Relaxed structures: CsRbNa2S2

One point defect at a time was put into CsRbNa2S2: Na vacancy; S vacancy (site 1 of 2). The perfect cell has 48 atoms. Its lattice was held, and the atoms relaxed.

CsRbNa2S2 (P4mm), relaxed in r2SCAN:
{"group": "P4mm", "cell": {"a": 4.751, "c": 7.747}, "sites": [["Cs", "1a", 0, 0, 0.0017], ["Na", "2c", 0, 0.5, 0.3557], ["Rb", "1b", 0.5, 0.5, 0.7013], ["S", "1a", 0, 0, 0.5537], ["S", "1b", 0.5, 0.5, 0.1593]]}

CsRbNa2S2 (P4mm), relaxed in r2SCAN+D4:
{"group": "P4mm", "cell": {"a": 4.735, "c": 7.716}, "sites": [["Cs", "1a", 0, 0, 0.0013], ["Na", "2c", 0, 0.5, 0.3557], ["Rb", "1b", 0.5, 0.5, 0.7018], ["S", "1a", 0, 0, 0.5538], ["S", "1b", 0.5, 0.5, 0.1589]]}

A neutral Na vacancy in CsRbNa2S2 (P4mm), 48-atom cell, spin-polarized, relaxed in r2SCAN:
{"group": "Fmm2", "cell": {"a": 19.003, "b": 19.003, "c": 15.494}, "sites": [["Cs", "8c", 0, 0.1156, 0.8855], ["Cs", "8c", 0, 0.1258, 0.3766], ["Cs", "16e", 0.2464, 0.1252, 0.3741], ["Na", "4a", 0, 0, 0.5552], ["Na", "8b", 0.25, 0.25, 0.053], ["Na", "8c", 0, 0.248, 0.5534], ["Na", "8d", 0.2475, 0, 0.5533], ["Na", "16e", 0.1231, 0.1234, 0.0524], ["Na", "16e", 0.1248, 0.1252, 0.5538], ["Rb", "8d", 0.114, 0, 0.2111], ["Rb", "8d", 0.1274, 0, 0.726], ["Rb", "16e", 0.124, 0.2478, 0.7274], ["S", "8c", 0, 0.1237, 0.6547], ["S", "8c", 0, 0.1331, 0.1558], ["S", "8d", 0.1232, 0, 0.4552], ["S", "8d", 0.1342, 0, 0.9496], ["S", "16e", 0.1244, 0.2493, 0.9552], ["S", "16e", 0.2495, 0.1249, 0.1505]]}

A neutral Na vacancy in CsRbNa2S2 (P4mm), 48-atom cell, spin-polarized, relaxed in PBEsol:
{"group": "Fmm2", "cell": {"a": 18.801, "b": 18.801, "c": 15.382}, "sites": [["Cs", "8c", 0, 0.1156, 0.8839], ["Cs", "8c", 0, 0.1264, 0.3772], ["Cs", "16e", 0.2469, 0.1253, 0.3739], ["Na", "4a", 0, 0, 0.5547], ["Na", "8b", 0.25, 0.25, 0.0531], ["Na", "8c", 0, 0.2486, 0.5538], ["Na", "8d", 0.2482, 0, 0.5524], ["Na", "16e", 0.1222, 0.1222, 0.0525], ["Na", "16e", 0.1249, 0.1252, 0.5535], ["Rb", "8d", 0.1142, 0, 0.2152], ["Rb", "8d", 0.1278, 0, 0.7262], ["Rb", "16e", 0.1238, 0.2482, 0.7281], ["S", "8c", 0, 0.1237, 0.6561], ["S", "8c", 0, 0.1329, 0.1591], ["S", "8d", 0.1232, 0, 0.4521], ["S", "8d", 0.1341, 0, 0.9456], ["S", "16e", 0.1244, 0.2489, 0.953], ["S", "16e", 0.2492, 0.1247, 0.1522]]}

A neutral Na vacancy in CsRbNa2S2 (P4mm), 48-atom cell, spin-polarized, relaxed in r2SCAN+D4:
{"group": "Fmm2", "cell": {"a": 18.942, "b": 18.942, "c": 15.432}, "sites": [["Cs", "8c", 0, 0.1156, 0.8852], ["Cs", "8c", 0, 0.1258, 0.3765], ["Cs", "16e", 0.2465, 0.1253, 0.374], ["Na", "4a", 0, 0, 0.5551], ["Na", "8b", 0.25, 0.25, 0.053], ["Na", "8c", 0, 0.2481, 0.5534], ["Na", "8d", 0.2476, 0, 0.5532], ["Na", "16e", 0.1229, 0.1232, 0.0525], ["Na", "16e", 0.1247, 0.1252, 0.5537], ["Rb", "8d", 0.1141, 0, 0.2118], ["Rb", "8d", 0.1274, 0, 0.7262], ["Rb", "16e", 0.124, 0.2479, 0.7276], ["S", "8c", 0, 0.1237, 0.6547], ["S", "8c", 0, 0.1329, 0.1559], ["S", "8d", 0.1232, 0, 0.4548], ["S", "8d", 0.1341, 0, 0.9495], ["S", "16e", 0.1244, 0.2492, 0.955], ["S", "16e", 0.2495, 0.1249, 0.1505]]}

A neutral S vacancy (site 1 of 2) in CsRbNa2S2 (P4mm), 48-atom cell, relaxed in r2SCAN:
{"group": "I4mm", "cell": {"a": 13.437, "c": 15.494}, "sites": [["Cs", "2a", 0, 0, 0.5011], ["Cs", "2a", 0, 0, 0.9988], ["Cs", "4b", 0, 0.5, 0.0021], ["Cs", "8c", 0.2498, 0.2498, 0.0004], ["Na", "8c", 0.1249, 0.1249, 0.6772], ["Na", "8c", 0.1255, 0.1255, 0.1785], ["Na", "16e", 0.1253, 0.3746, 0.1773], ["Rb", "8d", 0, 0.2486, 0.8498], ["Rb", "8d", 0, 0.2618, 0.3545], ["S", "2a", 0, 0, 0.7753], ["S", "4b", 0, 0.5, 0.2762], ["S", "8c", 0.2491, 0.2491, 0.7768], ["S", "8d", 0, 0.2503, 0.5795], ["S", "8d", 0, 0.2504, 0.0785]]}

A neutral S vacancy (site 1 of 2) in CsRbNa2S2 (P4mm), 48-atom cell, relaxed in PBEsol:
{"group": "I4mm", "cell": {"a": 13.294, "c": 15.382}, "sites": [["Cs", "2a", 0, 0, 0.5003], ["Cs", "2a", 0, 0, 0.9987], ["Cs", "4b", 0, 0.5, 0.002], ["Cs", "8c", 0.2496, 0.2496, 0.0002], ["Na", "8c", 0.125, 0.125, 0.6773], ["Na", "8c", 0.1252, 0.1252, 0.1785], ["Na", "16e", 0.1254, 0.3745, 0.1772], ["Rb", "8d", 0, 0.2487, 0.8508], ["Rb", "8d", 0, 0.2623, 0.3554], ["S", "2a", 0, 0, 0.7774], ["S", "4b", 0, 0.5, 0.2781], ["S", "8c", 0.2494, 0.2494, 0.779], ["S", "8d", 0, 0.2501, 0.577], ["S", "8d", 0, 0.2505, 0.0759]]}

A neutral S vacancy (site 1 of 2) in CsRbNa2S2 (P4mm), 48-atom cell, relaxed in r2SCAN+D4:
{"group": "I4mm", "cell": {"a": 13.394, "c": 15.432}, "sites": [["Cs", "2a", 0, 0, 0.5002], ["Cs", "2a", 0, 0, 0.9987], ["Cs", "4b", 0, 0.5, 0.0019], ["Cs", "8c", 0.2497, 0.2497, 0.0003], ["Na", "8c", 0.1249, 0.1249, 0.6771], ["Na", "8c", 0.1253, 0.1253, 0.1788], ["Na", "16e", 0.1254, 0.3745, 0.1773], ["Rb", "8d", 0, 0.2487, 0.8501], ["Rb", "8d", 0, 0.2616, 0.3546], ["S", "2a", 0, 0, 0.7754], ["S", "4b", 0, 0.5, 0.2762], ["S", "8c", 0.2492, 0.2492, 0.7769], ["S", "8d", 0, 0.2502, 0.5793], ["S", "8d", 0, 0.2504, 0.0784]]}
